Relaxed structures: RbPt2Se3

In RbPt2Se3, one Se atom in 12 was replaced by P, S or Br. All runs used one cell of 24 atoms, in which the atoms and the lattice relaxed.

P substituting for Se in RbPt2Se3 (R-3m), 1 in 12, relaxed in r2SCAN:
24
Lattice="-7.44 0.0063 -0.0216 3.7145 6.4337 0 3.6794 2.1648 -13.5647" pbc="T T T"
Se 3.689 4.364 -12.364
Se 5.494 7.491 -12.364
Se 1.882 7.492 -12.278
Rb -0.024 4.303 -10.881
Rb -3.744 2.162 -9.528
Se -0.018 2.105 -8.034
Se -1.928 5.402 -8.043
Se 1.883 5.396 -8.034
Pt -1.884 1.088 -6.8
Pt 1.834 1.084 -6.778
Pt -0.026 4.304 -6.791
Pt 3.693 4.304 -6.778
Se -1.937 3.207 -5.554
Se -0.031 6.508 -5.554
Se 1.877 3.206 -5.541
Rb 3.631 6.482 -4.036
Rb -0.014 4.297 -2.759
Se -5.528 1.099 -1.303
Se -3.715 4.238 -1.303
P -1.91 1.103 -0.928
Pt -5.574 3.218 -0.06
Pt -1.846 3.2 -0.068
Pt 0.02 6.433 -0.068
Pt -0.01 0.006 -0.038

P substituting for Se in RbPt2Se3 (R-3m), 1 in 12, relaxed in PBEsol:
24
Lattice="-7.4394 0.0073 -0.0234 3.7134 6.4317 0 3.6747 2.1662 -13.287" pbc="T T T"
Se 3.69 4.366 -12.113
Se 5.491 7.485 -12.113
Se 1.88 7.49 -12.036
Rb -0.032 4.306 -10.652
Rb -3.748 2.164 -9.342
Se -0.024 2.106 -7.869
Se -1.936 5.406 -7.878
Se 1.878 5.399 -7.869
Pt -1.89 1.091 -6.663
Pt -0.032 4.307 -6.653
Pt 1.827 1.086 -6.64
Pt 3.686 4.306 -6.64
Se -1.946 3.209 -5.444
Se 1.872 3.207 -5.43
Se -0.039 6.513 -5.444
Rb 3.621 6.485 -3.942
Rb -0.02 4.299 -2.711
Se -5.518 1.095 -1.277
Se -3.707 4.232 -1.277
P -1.901 1.098 -0.906
Pt -5.569 3.215 -0.067
Pt -1.842 3.2 -0.063
Pt 0.021 6.427 -0.063
Pt 3.713 6.432 -0.037

S substituting for Se in RbPt2Se3 (R-3m), 1 in 12, relaxed in r2SCAN:
24
Lattice="-7.389 -0.0205 -0.0448 3.7123 6.4299 0 3.6206 2.1962 -13.5955" pbc="T T T"
Se 1.87 7.494 -12.457
Se 3.658 4.365 -12.359
Se 5.473 7.509 -12.359
Rb -0.042 4.311 -10.903
Rb -3.733 2.155 -9.556
Se -0.054 2.125 -8.062
Se -1.938 5.405 -8.08
Se 1.845 5.414 -8.062
Pt -1.909 1.102 -6.814
Pt 1.784 1.111 -6.787
Pt -0.052 4.316 -6.813
Pt 3.643 4.329 -6.787
Se -1.949 3.219 -5.563
Se -0.05 6.508 -5.563
Se 1.833 3.228 -5.545
Rb 3.59 6.501 -4.03
Rb -0.028 4.303 -2.733
Se -5.455 1.072 -1.322
Se -3.656 4.188 -1.322
S -1.85 1.068 -1.145
Pt -5.507 3.179 -0.063
Pt -3.657 6.398 -0.075
Pt -3.629 0.002 -0.046
Pt -1.816 3.142 -0.046

S substituting for Se in RbPt2Se3 (R-3m), 1 in 12, relaxed in PBEsol:
24
Lattice="-7.3849 -0.0215 -0.0504 3.7111 6.4278 0 3.607 2.2027 -13.3285" pbc="T T T"
Se 1.86 7.497 -12.224
Se 3.643 4.375 -12.118
Se 5.455 7.513 -12.118
Rb -0.053 4.316 -10.682
Rb -3.734 2.156 -9.385
Se -0.057 2.124 -7.904
Se -1.942 5.406 -7.924
Se 1.843 5.416 -7.904
Pt -1.912 1.104 -6.683
Pt 1.779 1.113 -6.654
Pt -0.055 4.317 -6.682
Pt 3.637 4.33 -6.654
Se -1.954 3.219 -5.459
Se -0.054 6.51 -5.459
Se 1.83 3.228 -5.438
Rb 3.582 6.502 -3.941
Rb -0.034 4.305 -2.69
Se -5.451 1.073 -1.301
Se -3.655 4.184 -1.301
S -1.849 1.068 -1.117
Pt -3.627 0.005 -0.051
Pt -1.818 3.139 -0.051
Pt -5.505 3.178 -0.068
Pt -3.657 6.396 -0.081

Br substituting for Se in RbPt2Se3 (R-3m), 1 in 12, relaxed in r2SCAN:
24
Lattice="-7.4915 0.0389 0.0571 3.7121 6.4295 0 3.837 2.071 -13.5342" pbc="T T T"
Pt 5.671 5.299 -13.499
Pt 0.102 8.514 -13.353
Se 3.788 4.273 -12.277
Se 5.618 7.442 -12.277
Se 2.175 7.317 -12.19
Rb 0.059 4.252 -10.783
Rb -3.688 2.129 -9.44
Se 0.055 2.054 -7.98
Se -1.879 5.371 -7.961
Se 1.96 5.355 -7.98
Pt -3.698 4.279 -6.713
Pt 0.047 4.259 -6.739
Pt -1.843 7.493 -6.713
Pt 1.903 7.474 -6.737
Se 1.976 3.146 -5.52
Se -1.868 3.167 -5.498
Se 0.036 6.464 -5.498
Rb 3.795 6.381 -4.048
Rb 0.058 4.253 -2.705
Br -2.209 1.275 -1.52
Se -5.644 1.126 -1.133
Se -3.797 4.325 -1.133
Pt -1.907 3.284 0.014
Pt -0.086 6.439 0.014

Br substituting for Se in RbPt2Se3 (R-3m), 1 in 12, relaxed in PBEsol:
24
Lattice="-7.4806 0.031 0.067 3.7134 6.4318 0 3.8533 2.0632 -13.2724" pbc="T T T"
Pt 5.694 5.288 -13.241
Pt 0.137 8.497 -13.087
Se 3.817 4.265 -12.04
Se 5.642 7.426 -12.04
Se 2.193 7.31 -11.943
Rb 0.075 4.244 -10.56
Rb -3.677 2.123 -9.255
Se 0.059 2.05 -7.823
Se -1.871 5.368 -7.798
Se 1.967 5.356 -7.823
Pt -3.684 4.272 -6.575
Pt 0.056 4.256 -6.606
Pt -1.828 7.486 -6.575
Pt 1.913 7.471 -6.603
Se 1.986 3.142 -5.418
Se -1.857 3.159 -5.389
Se 0.05 6.46 -5.389
Rb 3.81 6.376 -3.965
Rb 0.07 4.247 -2.662
Br -2.194 1.267 -1.437
Se -5.626 1.12 -1.105
Se -3.783 4.312 -1.105
Pt -1.894 3.278 0.019
Pt -0.073 6.433 0.019
